Relaxed structures: Ta2CrSi6

Films of Ta2CrSi6 with (001) faces were cut to different thicknesses. Each has the bulk's composition, and bare surfaces. Indices refer to the conventional cell of the ordered crystal (C222). On the hexagonal axes of the simpler crystal in which Cr and Ta aren't told apart, (001) is of the type {0001}. The in-plane lattice was held at the bulk's, and all atoms relaxed.

Ta2CrSi6 (C222), relaxed in PBEsol (Quantum ESPRESSO):
{"group": "C222", "cell": {"a": 4.616, "b": 8.161, "c": 6.454}, "sites": [["Cr", "2b", 0, 0.5, 0], ["Si", "4g", 0, 0.1599, 0], ["Si", "8l", 0.2466, 0.0769, 0.6751], ["Ta", "4k", 0.25, 0.25, 0.3363]]}

The (001) surface of Ta2CrSi6 (C222), 6.5 Å film, relaxed in PBEsol (Quantum ESPRESSO) (doubtful):
9
Lattice="4.6881 0.0001 0 -2.2722 4.0177 0 0 0 17.3438" pbc="T T F"
Si 3.52 0.739 6.538
Si -1.104 3.279 6.538
Ta 1.208 2.009 6.565
Si 1.126 0.637 8.672
Cr -1.136 2.009 8.672
Si 1.29 3.381 8.672
Ta 2.344 0 10.779
Si -0.032 1.382 10.806
Si 2.447 2.636 10.806

The (001) surface of Ta2CrSi6 (C222), 12.9 Å film, relaxed in PBEsol (Quantum ESPRESSO) (doubtful):
18
Lattice="4.6881 0.0001 0 -2.2722 4.0177 0 0 0 23.8012" pbc="T T F"
Si 3.527 0.751 6.546
Si -1.112 3.267 6.546
Ta 1.208 2.009 6.554
Si 1.124 0.642 8.653
Cr -1.136 2.009 8.732
Si 1.291 3.375 8.653
Ta 2.344 0 10.839
Si -0.003 1.296 10.769
Si 2.419 2.721 10.769
Si 3.578 0.67 13.032
Ta 1.208 2.009 12.963
Si -1.163 3.347 13.032
Si 1.13 0.633 15.148
Cr -1.136 2.009 15.069
Si 1.286 3.385 15.148
Ta 2.344 0 17.248
Si -0.045 1.382 17.255
Si 2.461 2.636 17.255

The (001) surface of Ta2CrSi6 (C222), 19.4 Å film, relaxed in PBEsol (Quantum ESPRESSO) (doubtful):
27
Lattice="4.6881 0.0001 0 -2.2722 4.0177 0 0 0 30.2587" pbc="T T F"
Si 3.527 0.751 6.546
Si -1.111 3.267 6.546
Ta 1.208 2.009 6.558
Si 1.125 0.641 8.654
Cr -1.136 2.009 8.737
Si 1.291 3.376 8.654
Ta 2.344 0 10.841
Si 0.001 1.294 10.766
Si 2.415 2.724 10.766
Si 3.581 0.686 13.029
Ta 1.208 2.009 12.956
Si -1.165 3.332 13.029
Si 1.135 0.642 15.129
Cr -1.136 2.009 15.129
Si 1.28 3.376 15.129
Si -0.018 1.302 17.23
Si 2.433 2.716 17.23
Ta 2.344 0 17.302
Ta 1.208 2.009 19.418
Si 3.579 0.666 19.492
Si -1.163 3.352 19.492
Cr -1.136 2.009 21.522
Si 1.129 0.634 21.604
Si 1.287 3.384 21.604
Ta 2.344 0 23.701
Si -0.045 1.382 23.713
Si 2.461 2.636 23.713
